Relaxed structures: Na2VAlO4

In Na2VAlO4, the spins of the V atoms were started parallel, alternating in sign from one plane of V to the next, or absent. Indices refer to the conventional cell of the ordered crystal (C2/m). On the hexagonal axes of the simpler crystal in which Al and V aren't told apart, (010) is of the type {11-20}. The atoms, the lattice and the sizes of the moments relaxed in each state.

Na2VAlO4 (C2/m), spins alternating (001) planes, relaxed in PBE:
{"group": "C2/m", "cell": {"a": 10.906, "b": 2.912, "c": 5.212, "beta": 99.28}, "sites": [["Al", "2c", 0, 0, 0.5], ["Na", "4i", 0.2474, 0, 0.2516], ["O", "4i", 0.0954, 0.5, 0.3781], ["O", "4i", 0.0988, 0, 0.8549], ["V", "2b", 0, 0.5, 0]]}

Na2VAlO4 (C2/m), spins alternating (010) planes, relaxed in PBE:
{"group": "C2/m", "cell": {"a": 10.893, "b": 2.916, "c": 5.217, "beta": 99.26}, "sites": [["Al", "2c", 0, 0, 0.5], ["Na", "4i", 0.2473, 0, 0.2516], ["O", "4i", 0.0956, 0.5, 0.3786], ["O", "4i", 0.0984, 0, 0.8549], ["V", "2b", 0, 0.5, 0]]}

Na2VAlO4 (C2/m), spins alternating (110) planes, relaxed in PBE:
{"group": "C2/m", "cell": {"a": 10.885, "b": 2.919, "c": 5.224, "beta": 99.31}, "sites": [["Al", "2c", 0, 0, 0.5], ["Na", "4i", 0.2474, 0, 0.2525], ["O", "4i", 0.0955, 0.5, 0.3782], ["O", "4i", 0.0982, 0, 0.8545], ["V", "2b", 0, 0.5, 0]]}

Na2VAlO4 (C2/m), no spin, relaxed in PBE:
{"group": "C2/m", "cell": {"a": 10.978, "b": 2.863, "c": 5.194, "beta": 99.85}, "sites": [["Al", "2c", 0, 0, 0.5], ["Na", "4i", 0.2474, 0, 0.2499], ["O", "4i", 0.0945, 0.5, 0.3742], ["O", "4i", 0.1011, 0, 0.853], ["V", "2b", 0, 0.5, 0]]}
